Relaxed structures: Na2H6SnO6

In a sheet of Na2H6SnO6, every O atom was replaced by S or Se. Each began in the structure of Na2H6SnO6, and the atoms and the in-plane lattice relaxed within its symmetry.

A sheet of Na2H6SnO6, relaxed in PBEsol (Quantum ESPRESSO):
15
Lattice="5.8946 0 0 -2.9473 5.1049 0 0 0 17.1452" pbc="T T F"
H -0.072 1.714 6.708
H 1.499 4.185 6.708
H -1.427 4.311 6.708
O -0.723 1.574 7.43
O 1.946 3.692 7.43
O -1.223 4.944 7.43
Na 2.947 1.702 8.181
Sn 0 0 8.573
Na 0 3.403 8.964
O 4.17 0.161 9.715
O 1.001 1.413 9.715
O 3.67 3.531 9.715
H 4.374 0.794 10.437
H 1.448 0.92 10.437
H 3.02 3.391 10.437

A sheet of Na2H6SnS6, relaxed in PBEsol (Quantum ESPRESSO):
15
Lattice="7.2662 0 0 -3.6331 6.2927 0 0 0 17.6931" pbc="T T F"
H -0.027 1.979 6.47
H -1.906 5.327 6.47
H 1.933 5.28 6.47
S -0.894 1.982 7.515
S 2.364 4.528 7.515
S -1.47 6.076 7.515
Na 3.633 2.098 8.514
Sn 0 0 8.847
Na 0 4.195 9.179
S 5.103 0.217 10.178
S 1.27 1.765 10.178
S 4.527 4.311 10.178
H 1.7 1.013 11.223
H 5.539 0.966 11.223
H 3.66 4.314 11.223

A sheet of Na2H6SnSe6, relaxed in PBEsol (Quantum ESPRESSO):
15
Lattice="7.63 0 0 -3.815 6.6078 0 0 0 17.9885" pbc="T T F"
H -0.012 2.151 6.467
H -1.946 5.543 6.467
H 1.959 5.522 6.467
Se -0.918 2.13 7.641
Se 2.429 4.748 7.641
Se -1.511 6.338 7.641
Na 3.815 2.203 8.567
Sn 0 0 8.994
Na 0 4.405 9.421
Se 5.326 0.27 10.347
Se 1.386 1.86 10.347
Se 4.733 4.478 10.347
H 1.856 1.086 11.522
H 5.761 1.065 11.522
H 3.827 4.457 11.522
